Crystal record: Ba2SeS2 (C2/m)

Ba2SeS2 was derived from Ba2Se3 (P-1) by replacing 66.7% of the Se by S in an ordered pattern.

The geometry is from PBEsol (our DFT code, 420 eV cutoff) under symmetry constraints. Single-point runs followed with the hybrid HSE06 (our DFT code). Values from the machine-learned potential PET-OMat-S and r2SCAN (our DFT code) follow a separate relaxation.

Computing times, on virtual CPUs of a shared Intel Xeon server
Method | k-points | One run
PBEsol (our DFT code) | 5×5×4 | 48 s on 1 CPU
r2SCAN (our DFT code) | 5×5×4 | 54 s on 1 CPU
HSE06 (our DFT code) | 3×3×2 | 74 s on 1 CPU
DD-RSH-CAM (our DFT code) | 3×3×2 | 86 s on 1 CPU
RPA@r2SCAN (VASP) | n/a | not given
PET-OMat-S | n/a | under 1 s on 1 CPU
One run is the wall time to compute the 5-atom cell from scratch, at fixed geometry with those k-points, plus any analysis of its bands, orbitals and charges, which differs between methods. One run of DD-RSH-CAM (our DFT code) leaves out the run for its permittivity. The RPA's time for a cell covers about twenty starts of its program, on the primitive cell and several k-meshes, which count as one run.

The formation energy's elemental references include the S8 molecule.

{"space_group": "C2/m (No. 12)", "abc_angstrom": [7.999, 5.96, 6.364], "angles": [90, 100.15, 90], "sites": [["Se", "2a", 0, 0, 0], ["S", "4i", 0.2822, 0, 0.2649], ["Ba", "4i", 0.6747, 0, 0.2387]]}

At 0 K, PBEsol finds no imaginary vibration at the zone centre, though r2SCAN finds a vibration that is very soft or unstable. The RPA's numerical error is about 5 meV per atom in a crystal with a clear gap and 15 in one without, or at times three times that, so it doesn't resolve smaller differences. In RPA@r2SCAN (VASP), at the PBEsol geometry and so with some strain energy, this crystal's formation energy from the elements is −1.946 eV/atom.

Property | PBEsol | HSE06 | PET-OMat-S | r2SCAN
Band gap (eV) | 1.51 | 2.45 | n/a | 1.81
Formation energy (eV/atom) | −1.707 | n/a | −1.623 | −1.911
Volume per atom (Å³) | 29.87 | n/a | 31.96 | 31.33
Mean static permittivity | 19.9 | n/a | n/a | n/a
Bulk modulus (GPa) | 44 | n/a | 38 | 42
Harmonic-mean electron mass (m_e) | 0.388 | n/a | n/a | 0.428
Harmonic-mean hole mass (m_e) | 0.83 | n/a | n/a | 0.92
Long-wavelength refractive index | 2.52 | n/a | n/a | 2.36
Shear modulus (GPa) | 18 | n/a | 15 | 17
Debye temperature from elasticity (K) | 212 | n/a | 198 | 208

In PBEsol the gap is indirect; the valence edge is mainly S p and Se p. The cohesive energies that follow leave out zero-point motion and spin-orbit coupling. Auxiliary-field quantum Monte Carlo (AFQMC, in our DFT code with VASP) gives a cohesive energy of 4.35 ± 0.09 eV/atom at the PBEsol geometry, while PBEsol gives 4.50, r2SCAN gives 4.39, Hartree-Fock gives 2.74 and the RPA on Hartree-Fock's orbitals gives 4.05.